Relaxed structures: Ga2AlPAs2

In Ga2AlPAs2, every P atom was replaced by N or Sb. Each began in the structure of Ga2AlPAs2, and the atoms and the lattice relaxed within its symmetry.

Ga2AlNAs2 (P3m1), unstable to distortion according to a learned potential, relaxed in PBEsol (VASP):
{"group": "P3m1", "cell": {"a": 3.706, "c": 9.25}, "sites": [["Al", "1b", "1/3", "2/3", 0.6313], ["As", "1a", 0, 0, 0.2636], ["As", "1b", "1/3", "2/3", 0.8965], ["Ga", "1a", 0, 0, 0.002], ["Ga", "1c", "2/3", "1/3", 0.3721], ["N", "1c", "2/3", "1/3", 0.5846]]}

Ga2AlSbAs2 (P3m1), relaxed in PBEsol (VASP):
{"group": "P3m1", "cell": {"a": 4.126, "c": 10.126}, "sites": [["Al", "1b", "1/3", "2/3", 0.6817], ["As", "1a", 0, 0, 0.2434], ["As", "1b", "1/3", "2/3", 0.9245], ["Ga", "1a", 0, 0, 0.0007], ["Ga", "1c", "2/3", "1/3", 0.3194], ["Sb", "1c", "2/3", "1/3", 0.5803]]}
